Li2GdLaSi3 (Cmcm)

The starting structure is that of Li2La2Si3 (Cmcm), with the La on one of its sites replaced by Gd.

VASP relaxed the atoms and the lattice in PBE+U, with PBE PAW potentials (Li_sv, Si, La, Gd), a 520 eV cutoff, Gaussian smearing of 0.1 eV, U = 6 eV on Gd f and 6×4×6 k-points along the computed cell's own vectors. The spins are collinear and spin–orbit coupling is left out, so no moment has an orbital part. An atom's moment is the part within a sphere round it, so the atoms' moments needn't add up to the cell's. In a test, a search of spin orders like the one below ended with antiparallel spins for three in four known antiferromagnets, and with parallel ones for seven in eight ferromagnets.

Computing times, on virtual CPUs of a shared Intel Xeon server
Method | k-points | Work | Runs | Total CPU time
PBE+U (VASP) | 6×4×6 | 1 cell of 14 atoms, relaxed | 7 | 33 h
A total includes any relaxation, mostly from another method's geometry, and further runs for band edges, spin states, other properties or references, whose cells and meshes can differ.

The PBE+U formation energy is against the pure elements, each relaxed by the same method, and has no fitted corrections. In a test on known compounds, such values lay typically 0.05 eV per atom from measured enthalpies, and over 0.18 in one case of ten. It doesn't show whether the crystal is stable against other compounds.

The crystal is orthorhombic (Cmcm). Its 14-atom cell in JSON:
{"lattice_angstrom": [[4.4268, 0.0, 0.0], [0.0, 0.0, 6.7407], [2.2134, -9.292, 0.0]], "species": ["Li", "Li", "Li", "Li", "Si", "Si", "Si", "Si", "Si", "Si", "La", "La", "Gd", "Gd"], "fractional": [[0.1867, 0.4377, 0.6265], [0.8133, 0.5623, 0.3735], [0.1867, 0.0623, 0.6265], [0.8133, 0.9377, 0.3735], [0.0577, 0.927, 0.8847], [0.9423, 0.073, 0.1153], [0.0577, 0.573, 0.8847], [0.9423, 0.427, 0.1153], [0.2837, 0.75, 0.4327], [0.7163, 0.25, 0.5673], [0.6601, 0.75, 0.6798], [0.3399, 0.25, 0.3202], [0.4502, 0.75, 0.0996], [0.5498, 0.25, 0.9004]]}

Spin moments in μB, in the same order of atoms:
PBE+U: 0.00 0.00 0.00 0.00 −0.02 −0.02 −0.02 −0.02 −0.01 −0.01 −0.01 −0.01 6.92 6.92

Net spin moment of the 14-atom cell: PBE+U gives 14.20 μB
Formation energy: PBE+U gives −0.605 eV/atom
Volume: PBE+U gives 19.81 Å³ per atom

In PBE+U the state given has parallel spins, and no gap or one of under 0.1 eV. Its spins started with sizes of 7 μB on Gd. The crystal was first relaxed from a start with parallel spins, and two other patterns of signs were then tried at that geometry. The first state is the one given. The nearest other had antiparallel spins that cancel, and lay within 1 meV per atom of Gd of it, above or below. So small a difference leaves the true order open. The relaxation kept the symmetry of the atoms and their starting spins. Any distortions of under 0.02 Å were then averaged out.